Relaxed structures: Zr5Zn

In Zr5Zn, every Zr atom was replaced by Nb, Hf or Ta. Each began in the structure of Zr5Zn, and the atoms and the lattice relaxed within its symmetry.

Zr5Zn (P-62m), relaxed in optB86b-vdW (VASP):
{"group": "P-62m", "cell": {"a": 5.39, "c": 5.089}, "sites": [["Zn", "1a", 0, 0, 0], ["Zr", "2c", "1/3", "2/3", 0], ["Zr", "3g", 0, 0.3189, 0.5]]}

Zr5Zn (P-62m), relaxed in r2SCAN+SOC (our DFT code):
{"group": "P-62m", "cell": {"a": 5.446, "c": 5.098}, "sites": [["Zn", "1a", 0, 0, 0], ["Zr", "2c", "1/3", "2/3", 0], ["Zr", "3g", 0, 0.3163, 0.5]]}

Nb5Zn (P-62m), unstable to distortion according to a learned potential, relaxed in r2SCAN (our DFT code):
{"group": "P-62m", "cell": {"a": 5.027, "c": 4.875}, "sites": [["Nb", "2c", "1/3", "2/3", 0], ["Nb", "3g", 0, 0.3318, 0.5], ["Zn", "1a", 0, 0, 0]]}

Nb5Zn (P-62m), unstable to distortion according to a learned potential, relaxed in optB86b-vdW (VASP):
{"group": "P-62m", "cell": {"a": 5.04, "c": 4.846}, "sites": [["Nb", "2c", "1/3", "2/3", 0], ["Nb", "3g", 0, 0.3319, 0.5], ["Zn", "1a", 0, 0, 0]]}

Nb5Zn (P-62m), unstable to distortion according to a learned potential, relaxed in r2SCAN+SOC (our DFT code):
{"group": "P-62m", "cell": {"a": 5.03, "c": 4.869}, "sites": [["Nb", "2c", "1/3", "2/3", 0], ["Nb", "3g", 0, 0.3321, 0.5], ["Zn", "1a", 0, 0, 0]]}

Nb5Zn (P-62m), unstable to distortion according to a learned potential, relaxed in OFR2 (VASP):
{"group": "P-62m", "cell": {"a": 4.996, "c": 4.835}, "sites": [["Nb", "2c", "1/3", "2/3", 0], ["Nb", "3g", 0, 0.3316, 0.5], ["Zn", "1a", 0, 0, 0]]}

Hf5Zn (P-62m), relaxed in r2SCAN (our DFT code):
{"group": "P-62m", "cell": {"a": 5.399, "c": 4.982}, "sites": [["Hf", "2c", "1/3", "2/3", 0], ["Hf", "3g", 0, 0.3201, 0.5], ["Zn", "1a", 0, 0, 0]]}

Hf5Zn (P-62m), relaxed in optB86b-vdW (VASP):
{"group": "P-62m", "cell": {"a": 5.355, "c": 4.981}, "sites": [["Hf", "2c", "1/3", "2/3", 0], ["Hf", "3g", 0, 0.3219, 0.5], ["Zn", "1a", 0, 0, 0]]}

Hf5Zn (P-62m), relaxed in r2SCAN+SOC (our DFT code):
{"group": "P-62m", "cell": {"a": 5.394, "c": 4.977}, "sites": [["Hf", "2c", "1/3", "2/3", 0], ["Hf", "3g", 0, 0.3204, 0.5], ["Zn", "1a", 0, 0, 0]]}

Hf5Zn (P-62m), relaxed in OFR2 (VASP):
{"group": "P-62m", "cell": {"a": 5.346, "c": 4.954}, "sites": [["Hf", "2c", "1/3", "2/3", 0], ["Hf", "3g", 0, 0.321, 0.5], ["Zn", "1a", 0, 0, 0]]}

Ta5Zn (P-62m), unstable to distortion according to a learned potential, relaxed in r2SCAN (our DFT code):
{"group": "P-62m", "cell": {"a": 5.033, "c": 4.857}, "sites": [["Ta", "2c", "1/3", "2/3", 0], ["Ta", "3g", 0, 0.3358, 0.5], ["Zn", "1a", 0, 0, 0]]}

Ta5Zn (P-62m), unstable to distortion according to a learned potential, relaxed in optB86b-vdW (VASP):
{"group": "P-62m", "cell": {"a": 5.026, "c": 4.852}, "sites": [["Ta", "2c", "1/3", "2/3", 0], ["Ta", "3g", 0, 0.3355, 0.5], ["Zn", "1a", 0, 0, 0]]}

Ta5Zn (P-62m), unstable to distortion according to a learned potential, relaxed in r2SCAN+SOC (our DFT code):
{"group": "P-62m", "cell": {"a": 5.033, "c": 4.851}, "sites": [["Ta", "2c", "1/3", "2/3", 0], ["Ta", "3g", 0, 0.3351, 0.5], ["Zn", "1a", 0, 0, 0]]}

Nb5Zn (P-62m), held on the lattice of Zr5Zn, relaxed in r2SCAN (our DFT code):
{"group": "P-62m", "cell": {"a": 5.45, "c": 5.095}, "sites": [["Nb", "2c", "1/3", "2/3", 0], ["Nb", "3g", 0, 0.3489, 0.5], ["Zn", "1a", 0, 0, 0]]}

Nb5Zn (P-62m), held on the lattice of Zr5Zn, relaxed in optB86b-vdW (VASP):
{"group": "P-62m", "cell": {"a": 5.39, "c": 5.089}, "sites": [["Nb", "2c", "1/3", "2/3", 0], ["Nb", "3g", 0, 0.3446, 0.5], ["Zn", "1a", 0, 0, 0]]}

Nb5Zn (P-62m), held on the lattice of Zr5Zn, relaxed in r2SCAN+SOC (our DFT code):
{"group": "P-62m", "cell": {"a": 5.446, "c": 5.098}, "sites": [["Nb", "2c", "1/3", "2/3", 0], ["Nb", "3g", 0, 0.3485, 0.5], ["Zn", "1a", 0, 0, 0]]}

Nb5Zn (P-62m), held on the lattice of Zr5Zn, relaxed in OFR2 (VASP):
{"group": "P-62m", "cell": {"a": 5.4, "c": 5.071}, "sites": [["Nb", "2c", "1/3", "2/3", 0], ["Nb", "3g", 0, 0.3471, 0.5], ["Zn", "1a", 0, 0, 0]]}
